Relaxed structures: InGa4N5

In InGa4N5, one Ga atom in 12 (site 2 of 4) was replaced by Si or Zn. All runs used one cell of 30 atoms, in which the atoms and the lattice relaxed.

Si substituting for Ga (site 2 of 4) in InGa4N5 (R3m), 1 in 12, relaxed in PBE (VASP):
30
Lattice="-4.9129 -2.8365 -0.0004 4.9124 -2.8356 0.0002 1.6385 0.946 13.5053" pbc="T T T"
N -1.637 -2.849 1.889
N 1.647 -2.83 1.889
N 4.902 -2.829 1.889
Ga 0.003 -3.78 2.566
Ga -1.638 -0.949 2.563
Ga 1.635 -0.943 2.563
N 0.003 -3.78 4.493
N -1.637 -0.948 4.486
N 1.635 -0.943 4.486
In -3.271 -1.892 5.421
In 0 -1.887 5.421
In 3.272 -1.892 5.415
N -3.259 -1.899 7.659
N 0.001 -1.872 7.659
N 3.26 -1.899 7.656
Ga -1.617 -2.848 8.24
Ga 1.619 -2.847 8.241
Ga 4.913 -2.812 8.241
N -1.49 -2.921 10.29
N 1.491 -2.92 10.291
N 4.913 -2.666 10.291
Si 0 -3.781 10.881
Ga -1.637 -0.945 10.88
Ga 1.638 -0.945 10.88
N 0 -3.781 12.667
N -1.637 -0.945 12.818
N 1.638 -0.945 12.818
Ga -3.268 -1.894 13.456
Ga 0.001 -1.882 13.456
Ga 3.268 -1.894 13.456

Zn substituting for Ga (site 2 of 4) in InGa4N5 (R3m), 1 in 12, relaxed in PBE (VASP):
30
Lattice="-4.9282 -2.8453 0.0007 4.9285 -2.8457 -0.0003 1.6413 0.9476 13.5066" pbc="T T T"
N -1.643 -2.84 1.94
N 1.639 -2.848 1.939
N 0.004 -0.003 1.939
Ga -0.002 -3.795 2.555
Ga 3.286 -3.792 2.558
Ga 1.645 -0.95 2.558
N -0.001 -3.795 4.506
N 3.285 -3.793 4.511
N 1.643 -0.949 4.511
In 1.641 -4.742 5.43
In 0 -1.899 5.43
In 3.287 -1.896 5.433
N 1.637 -4.74 7.6
N -0.001 -1.903 7.6
N 3.29 -1.895 7.602
Ga -1.645 -2.844 8.268
Ga 1.644 -2.845 8.268
Ga -0.001 -0.003 8.268
N -1.697 -2.815 10.205
N 1.695 -2.816 10.205
N -0.001 -0.062 10.205
Zn -0.001 -3.795 10.849
Ga -1.644 -0.949 10.85
Ga 1.642 -0.949 10.849
N -1.644 -0.949 12.833
N 1.641 -0.95 12.833
N -0.001 -3.795 12.894
Ga 1.633 -4.739 13.452
Ga -0.002 -1.908 13.452
Ga 3.293 -1.893 13.451
